Relaxed structures: Li3Ga2

In Li3Ga2, every Ga atom was replaced by Zn or In. Each began in the structure of Li3Ga2, and the atoms and the lattice relaxed within its symmetry.

Li3Ga2 (R-3m), relaxed in PW91 (Quantum ESPRESSO):
{"group": "R-3m", "cell": {"a": 4.379, "c": 13.856}, "sites": [["Ga", "6c", 0, 0, 0.2008], ["Li", "3a", 0, 0, 0], ["Li", "6c", 0, 0, 0.4037]]}

Li3Ga2 (R-3m), relaxed in r2SCAN (our DFT code):
{"group": "R-3m", "cell": {"a": 4.323, "c": 13.79}, "sites": [["Ga", "6c", 0, 0, 0.1987], ["Li", "3a", 0, 0, 0], ["Li", "6c", 0, 0, 0.404]]}

Li3Zn2 (R-3m), relaxed in PBEsol (our DFT code):
{"group": "R-3m", "cell": {"a": 4.301, "c": 13.666}, "sites": [["Li", "3a", 0, 0, 0], ["Li", "6c", 0, 0, 0.4033], ["Zn", "6c", 0, 0, 0.1924]]}

Li3Zn2 (R-3m), relaxed in r2SCAN (our DFT code):
{"group": "R-3m", "cell": {"a": 4.327, "c": 13.818}, "sites": [["Li", "3a", 0, 0, 0], ["Li", "6c", 0, 0, 0.4038], ["Zn", "6c", 0, 0, 0.191]]}

Li3In2 (R-3m), relaxed in PW91 (Quantum ESPRESSO):
{"group": "R-3m", "cell": {"a": 4.773, "c": 14.689}, "sites": [["In", "6c", 0, 0, 0.2082], ["Li", "3a", 0, 0, 0], ["Li", "6c", 0, 0, 0.4042]]}
